Computed properties of BiGaO3 (P63/mmc)

This crystal was built from LuGaO3 (P63/mmc) by replacing Lu by Bi.

How was it computed?
The geometry is from PBE (VASP, 520 eV cutoff) under symmetry constraints. Single-point runs followed with the hybrid HSE06@PBE (GPAW). Values from the machine-learned potential SevenNet-0 follow a separate relaxation.

Computing times, on virtual CPUs of a shared server
Method | k-points | One run
PBE (VASP) | 9×9×2 | not given
mBJ (VASP) | 9×9×2 | not given
HSE06@PBE (GPAW) | 5×5×1 | 2.1 min on 2 CPUs
SevenNet-0 | n/a | under 1 s on 1 CPU
One run is the wall time to compute the 10-atom cell from scratch, at fixed geometry with those k-points, plus any analysis of its bands, orbitals and charges, which differs between methods.

A machine-learned potential finds that this structure, once disturbed, distorts and gains at least 17 meV per atom. The HSE06@PBE k-mesh misses a band edge, which was reached by a step of 0.17 eV along the PBE bands. Spin-orbit coupling is left out of the properties listed below, though the crystal holds Bi.

Where are the atoms?
The crystal is hexagonal (P63/mmc). Its primitive cell in extended XYZ format, in Å:
10
Lattice="0 -3.1508 1.8191 0 3.1508 1.8191 -12.1725 0 0" pbc="T T T"
O -7.222 -1.05 1.819
O -9.129 0 0
O -11.037 -1.05 1.819
O -3.043 0 0
O -4.95 1.05 1.819
O -1.136 1.05 1.819
Ga -9.129 -1.05 1.819
Ga -3.043 1.05 1.819
Bi -6.086 0 0
Bi 0 0 0

What does the calculation predict?
Property | PBE | HSE06@PBE | SevenNet-0
Band gap (eV) | 1.46 | 2.52 | n/a
Formation energy (eV/atom) | −1.432 | n/a | −1.489
Volume per atom (Å³) | 13.95 | n/a | 13.85
Mean static permittivity | 41.2 | n/a | n/a

In PBE the gap is indirect; the valence edge is mainly O p; the conduction edge is mainly Bi p. Local-orbital vdW-DF2 in the program SIESTA disagrees on the volume per atom, giving 15.09 Å³.

What is known of its stability?
At 0 K, PBE finds no imaginary vibration at the zone centre, though SevenNet-0 finds it unstable, with imaginary vibration in a supercell of 40 atoms (down to 88i cm⁻¹).